Relaxed structures: HgO

In HgO, one Hg atom in 16 was replaced by Co, Ge or As. All runs used one cell of 32 atoms, in which the atoms and the lattice relaxed.

HgO (Pnma), relaxed in vdW-DF3-opt2 (Quantum ESPRESSO):
{"group": "Pnma", "cell": {"a": 6.675, "b": 5.595, "c": 3.609}, "sites": [["Hg", "4c", 0.1141, 0.75, 0.7516], ["O", "4c", 0.137, 0.25, 0.921]]}

Co substituting for Hg in HgO (Pnma), 1 in 16, spin-polarized, relaxed in r2SCAN+rVV10 (our DFT code):
32
Lattice="-6.652 5.3901 -0.1064 6.652 5.3901 0.1064 -0.117 -5.3901 -6.9745" pbc="T T T"
O -1.118 -1.348 -6.718
O -1.192 4.043 -6.645
Hg -4.185 1.474 -6.1
Hg 2.467 1.221 -5.994
Hg -0.867 1.436 -6.038
Hg 5.785 1.26 -5.931
O 2.467 -1.348 -5.503
O 2.502 4.043 -5.485
O -2.528 1.823 -4.904
O 4.124 0.872 -4.798
Co -2.49 4.043 -4.724
Hg -2.524 -1.348 -4.4
Hg 0.748 4.043 -4.413
Hg 0.817 -1.348 -4.331
O 0.874 1.371 -3.746
O 0.874 6.714 -3.746
O -1.076 4.043 -3.516
O -0.897 -1.348 -3.2
Hg -4.128 1.374 -2.647
Hg -0.808 1.406 -2.597
Hg -0.808 6.679 -2.597
Hg 2.524 1.321 -2.541
O -4.341 4.043 -2.127
O 2.33 4.043 -2.071
O -2.472 1.357 -1.433
O -2.472 6.728 -1.433
Hg -2.651 4.043 -0.959
Hg 0.673 4.043 -0.892
Hg 3.976 4.043 -0.849
Hg 0.662 9.433 -0.809
O 0.93 1.343 -0.222
O 0.93 6.742 -0.222

Co substituting for Hg in HgO (Pnma), 1 in 16, spin-polarized, relaxed in rVV10 (our DFT code):
32
Lattice="-6.7907 5.4719 -0.1099 6.7907 5.4719 0.1099 -0.1199 -5.4719 -7.1787" pbc="T T T"
O -1.14 -1.368 -6.918
O -1.312 4.104 -6.803
Hg -4.268 1.468 -6.281
Hg 2.522 1.268 -6.171
Hg -0.888 1.409 -6.224
Hg 5.903 1.327 -6.114
O 2.573 -1.368 -5.619
O 2.619 4.104 -5.626
O -2.578 1.832 -5.056
O 4.213 0.904 -4.946
Co -2.508 4.104 -4.931
Hg 0.793 4.104 -4.559
Hg -2.519 -1.368 -4.509
Hg 0.901 -1.368 -4.387
O 0.883 1.412 -3.862
O 0.883 6.796 -3.862
O -1.135 4.104 -3.729
O -0.872 -1.368 -3.256
Hg -4.223 1.41 -2.732
Hg -0.833 1.426 -2.687
Hg -0.833 6.782 -2.687
Hg 2.568 1.326 -2.623
O 2.351 4.104 -2.161
O -4.48 4.104 -2.128
O -2.527 1.392 -1.492
O -2.527 6.816 -1.492
Hg -2.732 4.104 -0.961
Hg 0.676 4.104 -0.93
Hg 4.023 4.104 -0.898
Hg 0.631 9.576 -0.757
O 0.957 1.374 -0.229
O 0.957 6.834 -0.229

Ge substituting for Hg in HgO (Pnma), 1 in 16, relaxed in r2SCAN+rVV10 (our DFT code):
32
Lattice="-6.621 5.2701 0.3325 6.621 5.2701 -0.3325 0.3486 -5.2701 -7.2633" pbc="T T T"
O -0.453 -1.318 -6.866
Hg 6.193 1.193 -6.648
Hg 2.871 1.272 -6.478
Hg -0.428 1.442 -6.315
Hg -3.75 1.363 -6.145
O -0.757 3.953 -6.071
O 2.631 3.953 -5.918
O 2.918 -1.318 -5.699
O 4.547 0.815 -5.363
O -2.074 1.82 -5.03
Ge -2.007 3.953 -4.843
Hg -2.232 -1.318 -4.644
Hg 1.216 -1.318 -4.569
Hg 1.052 3.953 -4.358
O 0.947 1.505 -3.97
O 0.947 6.4 -3.97
O -0.541 -1.318 -3.575
O -1.234 3.953 -3.272
Hg 2.626 1.298 -2.81
Hg -0.687 1.421 -2.692
Hg -0.687 6.485 -2.692
Hg -3.995 1.337 -2.478
O 2.339 3.953 -2.193
O -4.238 3.953 -1.849
Hg 4.454 3.953 -1.512
O -2.276 1.345 -1.376
O -2.276 6.56 -1.376
Hg 0.492 9.223 -1.159
Hg 0.797 3.953 -0.881
Hg -2.517 3.953 -0.768
O 0.85 1.206 -0.346
O 0.85 6.699 -0.346

Ge substituting for Hg in HgO (Pnma), 1 in 16, relaxed in rVV10 (our DFT code):
32
Lattice="-6.8143 5.3174 0.3794 6.8143 5.3174 -0.3794 0.4037 -5.3174 -7.3924" pbc="T T T"
O -0.362 -1.329 -6.988
Hg 6.334 1.28 -6.793
Hg 2.923 1.32 -6.593
Hg -0.481 1.379 -6.413
O -0.895 3.988 -6.299
Hg -3.891 1.339 -6.213
O 2.784 3.988 -6.011
O 2.961 -1.329 -5.819
O 4.649 0.843 -5.468
O -2.166 1.816 -5.089
Ge -2.099 3.988 -4.958
Hg -2.264 -1.329 -4.601
Hg 1.264 -1.329 -4.558
Hg 1.08 3.988 -4.508
O 1.024 1.516 -4.09
O 1.024 6.46 -4.09
O -0.537 -1.329 -3.475
O -1.183 3.988 -3.417
Hg 2.757 1.338 -2.896
Hg -0.643 1.426 -2.763
Hg -0.643 6.55 -2.763
Hg -4.057 1.321 -2.516
O 2.422 3.988 -2.264
O -4.258 3.988 -1.908
Hg 4.599 3.988 -1.509
O -2.268 1.235 -1.411
O -2.268 6.741 -1.411
Hg 0.662 9.305 -1.048
Hg 0.885 3.988 -0.892
Hg -2.498 3.988 -0.822
O 0.802 1.093 -0.346
O 0.802 6.883 -0.346

As substituting for Hg in HgO (Pnma), 1 in 16, relaxed in r2SCAN+rVV10 (our DFT code) (doubtful):
32
Lattice="-6.8387 5.2576 -0.0737 6.8684 5.2961 -0.0063 -0.0504 -5.2222 -6.8831" pbc="T T T"
O -1.004 -1.042 -6.707
O -1.484 3.958 -6.159
Hg 5.874 1.349 -6.06
Hg -4.398 1.327 -6.022
Hg -0.849 1.26 -5.981
Hg 2.578 1.588 -6.027
O 2.16 -1.761 -5.926
O -4.07 -0.824 -5.448
O 4.251 1.693 -4.85
O -2.389 1.948 -4.649
As -2.339 3.762 -4.577
Hg 0.875 -1.413 -4.363
Hg 1.009 4.017 -4.427
Hg -2.427 -1.164 -4.188
O 0.977 1.345 -3.814
O 0.93 6.52 -3.756
O -0.886 3.917 -3.548
O -0.714 -1.295 -3.003
Hg 2.656 1.241 -2.596
Hg -4.197 1.317 -2.593
Hg -0.712 1.287 -2.565
Hg -0.784 6.592 -2.61
O -4.3 3.828 -2.163
O 2.407 3.906 -2.198
O -2.488 6.67 -1.451
O -2.466 1.161 -1.427
Hg -2.651 3.974 -0.989
Hg 0.742 3.998 -0.992
Hg 0.735 9.152 -0.862
Hg 4.016 3.951 -0.821
O 0.621 0.777 -0.386
O 0.934 6.903 -0.321

As substituting for Hg in HgO (Pnma), 1 in 16, relaxed in rVV10 (our DFT code):
32
Lattice="-6.9808 5.331 -0.0684 7.0088 5.3671 -0.0023 -0.0487 -5.3014 -7.0906" pbc="T T T"
O -1.008 -1.083 -6.898
Hg 5.979 1.339 -6.255
O -1.501 3.999 -6.302
Hg -4.514 1.337 -6.153
Hg -0.88 1.278 -6.195
Hg 2.617 1.581 -6.208
O 2.218 -1.774 -6.072
O -4.202 -0.87 -5.62
O 4.324 1.657 -5.001
O -2.431 1.922 -4.783
As -2.411 3.791 -4.701
Hg 0.872 -1.413 -4.503
Hg 1 4.041 -4.495
Hg -2.512 -1.205 -4.35
O 1.007 1.391 -3.928
O 0.969 6.614 -3.863
O -0.956 3.976 -3.605
O -0.767 -1.293 -3.14
Hg 2.725 1.267 -2.677
Hg -0.785 6.695 -2.701
Hg -4.279 1.332 -2.649
Hg -0.73 1.302 -2.649
O -4.348 3.916 -2.244
O 2.471 3.957 -2.235
O -2.512 1.161 -1.456
O -2.513 6.785 -1.5
Hg -2.677 4.038 -1.024
Hg 0.78 4.034 -0.993
Hg 0.808 9.303 -0.861
Hg 4.141 3.995 -0.839
O 0.632 0.811 -0.414
O 0.947 7.03 -0.342

As substituting for Hg in HgO (Pnma), 1 in 16, relaxed in vdW-DF3-opt2 (Quantum ESPRESSO):
32
Lattice="-6.8837 5.3743 -0.0608 6.9014 5.3973 -0.0369 -0.022 -5.3197 -7.029" pbc="T T T"
O -0.966 -1.012 -6.844
O -1.505 4.065 -6.297
Hg 5.912 1.339 -6.239
Hg 2.599 1.647 -6.189
Hg -4.437 1.367 -6.11
Hg -0.83 1.369 -6.135
O 2.224 -1.778 -5.974
O -4.12 -0.86 -5.522
O 4.285 1.692 -5.014
O -2.414 1.956 -4.808
As -2.404 3.834 -4.683
Hg 0.854 -1.45 -4.476
Hg 0.984 4.117 -4.527
Hg -2.455 -1.187 -4.283
O 1.003 1.359 -3.885
O 0.962 6.655 -3.826
O -0.897 3.977 -3.632
O -0.73 -1.326 -3.112
Hg 2.693 1.287 -2.679
Hg -0.77 6.739 -2.69
Hg -4.19 1.343 -2.627
Hg -0.697 1.311 -2.644
O -4.268 3.891 -2.205
O 2.425 3.989 -2.198
O -2.436 1.197 -1.48
O -2.487 6.816 -1.532
Hg -2.63 4.079 -1.007
Hg 0.753 4.104 -0.989
Hg 0.786 9.366 -0.921
Hg 4.032 4.021 -0.831
O 0.641 0.777 -0.368
O 0.919 7.088 -0.344
